Relaxed structures: Cr3HfTi2N6

One point defect at a time was put into Cr3HfTi2N6: N vacancy (site 5 of 6); Ti vacancy (site 2 of 2). The perfect cell has 48 atoms. Its lattice was held, and the atoms relaxed.

A neutral N vacancy (site 5 of 6) in Cr3HfTi2N6 (P3m1), 48-atom cell, spin-polarized, relaxed in r2SCAN:
{"group": "P3m1", "cell": {"a": 6.066, "c": 14.485}, "sites": [["Cr", "1b", "1/3", "2/3", 0.504], ["Cr", "1b", "1/3", "2/3", 0.9945], ["Cr", "1c", "2/3", "1/3", 0.3384], ["Cr", "3d", 0.1667, 0.3334, 0.3384], ["Cr", "3d", 0.3323, 0.1661, 0.5036], ["Cr", "3d", 0.3345, 0.1672, 0.9949], ["Hf", "1a", 0, 0, 0.1674], ["Hf", "3d", 0, 0.5, 0.1672], ["N", "1a", 0, 0, 0.419], ["N", "1a", 0, 0, 0.9161], ["N", "1b", "1/3", "2/3", 0.2573], ["N", "1c", "2/3", "1/3", 0.0755], ["N", "1c", "2/3", "1/3", 0.5817], ["N", "3d", 0.0003, 0.5002, 0.4188], ["N", "3d", 0.0011, 0.5005, 0.9165], ["N", "3d", 0.1668, 0.3336, 0.0758], ["N", "3d", 0.1672, 0.3344, 0.5815], ["N", "3d", 0.3336, 0.1668, 0.7489], ["N", "3d", 0.3337, 0.1668, 0.2576], ["Ti", "1a", 0, 0, 0.6685], ["Ti", "1c", "2/3", "1/3", 0.8284], ["Ti", "3d", 0.1616, 0.3233, 0.8337], ["Ti", "3d", 0.505, 0.0101, 0.6634]]}

A neutral N vacancy (site 5 of 6) in Cr3HfTi2N6 (P3m1), 48-atom cell, spin-polarized, relaxed in PBEsol:
{"group": "P3m1", "cell": {"a": 6.039, "c": 14.033}, "sites": [["Cr", "1a", 0, 0, 0.5064], ["Cr", "1a", 0, 0, 0.9917], ["Cr", "1b", "1/3", "2/3", 0.3379], ["Cr", "3d", 0.0023, 0.5012, 0.9931], ["Cr", "3d", 0.3328, 0.1664, 0.3378], ["Cr", "3d", 0.5022, 0.0045, 0.5041], ["Hf", "1c", "2/3", "1/3", 0.1686], ["Hf", "3d", 0.1666, 0.3331, 0.1684], ["N", "1a", 0, 0, 0.2617], ["N", "1b", "1/3", "2/3", 0.0732], ["N", "1b", "1/3", "2/3", 0.5781], ["N", "1c", "2/3", "1/3", 0.4216], ["N", "1c", "2/3", "1/3", 0.9172], ["N", "3d", 0.0002, 0.5001, 0.7484], ["N", "3d", 0.0005, 0.5002, 0.2618], ["N", "3d", 0.1658, 0.3316, 0.9163], ["N", "3d", 0.1665, 0.333, 0.421], ["N", "3d", 0.3318, 0.1659, 0.5797], ["N", "3d", 0.3331, 0.1665, 0.0739], ["Ti", "1b", "1/3", "2/3", 0.8354], ["Ti", "1c", "2/3", "1/3", 0.6604], ["Ti", "3d", 0.1724, 0.3449, 0.6577], ["Ti", "3d", 0.3442, 0.1721, 0.8376]]}

A neutral Ti vacancy (site 2 of 2) in Cr3HfTi2N6 (P3m1), 48-atom cell, spin-polarized, relaxed in r2SCAN:
{"group": "P3m1", "cell": {"a": 6.066, "c": 14.485}, "sites": [["Cr", "1a", 0, 0, 0.3384], ["Cr", "1c", "2/3", "1/3", 0.5056], ["Cr", "1c", "2/3", "1/3", 0.9955], ["Cr", "3d", 0.164, 0.328, 0.9893], ["Cr", "3d", 0.1667, 0.3334, 0.5035], ["Cr", "3d", 0.5003, 0.0007, 0.3382], ["Hf", "1b", "1/3", "2/3", 0.167], ["Hf", "3d", 0.3332, 0.1666, 0.1664], ["N", "1a", 0, 0, 0.0749], ["N", "1a", 0, 0, 0.5825], ["N", "1b", "1/3", "2/3", 0.4194], ["N", "1b", "1/3", "2/3", 0.916], ["N", "1c", "2/3", "1/3", 0.2578], ["N", "1c", "2/3", "1/3", 0.7496], ["N", "3d", 0.0028, 0.5014, 0.0778], ["N", "3d", 0.1666, 0.3331, 0.2579], ["N", "3d", 0.1734, 0.3469, 0.7459], ["N", "3d", 0.3328, 0.1664, 0.419], ["N", "3d", 0.3484, 0.1742, 0.9188], ["N", "3d", 0.5009, 0.0018, 0.5809], ["Ti", "1b", "1/3", "2/3", 0.6588], ["Ti", "3d", 0.3257, 0.1628, 0.671], ["Ti", "3d", 0.501, 0.0019, 0.8308]]}

A neutral Ti vacancy (site 2 of 2) in Cr3HfTi2N6 (P3m1), 48-atom cell, spin-polarized, relaxed in PBEsol:
{"group": "P3m1", "cell": {"a": 6.039, "c": 14.033}, "sites": [["Cr", "1a", 0, 0, 0.3393], ["Cr", "1c", "2/3", "1/3", 0.506], ["Cr", "1c", "2/3", "1/3", 0.9961], ["Cr", "3d", 0.1648, 0.3296, 0.9874], ["Cr", "3d", 0.1662, 0.3325, 0.5061], ["Cr", "3d", 0.5002, 0.0004, 0.3388], ["Hf", "1b", "1/3", "2/3", 0.1681], ["Hf", "3d", 0.3336, 0.1668, 0.1676], ["N", "1a", 0, 0, 0.0736], ["N", "1a", 0, 0, 0.5791], ["N", "1b", "1/3", "2/3", 0.4207], ["N", "1b", "1/3", "2/3", 0.9173], ["N", "1c", "2/3", "1/3", 0.2615], ["N", "1c", "2/3", "1/3", 0.7486], ["N", "3d", 0.0026, 0.5013, 0.0758], ["N", "3d", 0.1664, 0.3329, 0.2615], ["N", "3d", 0.173, 0.346, 0.7451], ["N", "3d", 0.333, 0.1665, 0.4199], ["N", "3d", 0.345, 0.1725, 0.9186], ["N", "3d", 0.5018, 0.0036, 0.5783], ["Ti", "1b", "1/3", "2/3", 0.6578], ["Ti", "3d", 0.0006, 0.5003, 0.8344], ["Ti", "3d", 0.3249, 0.1624, 0.665]]}
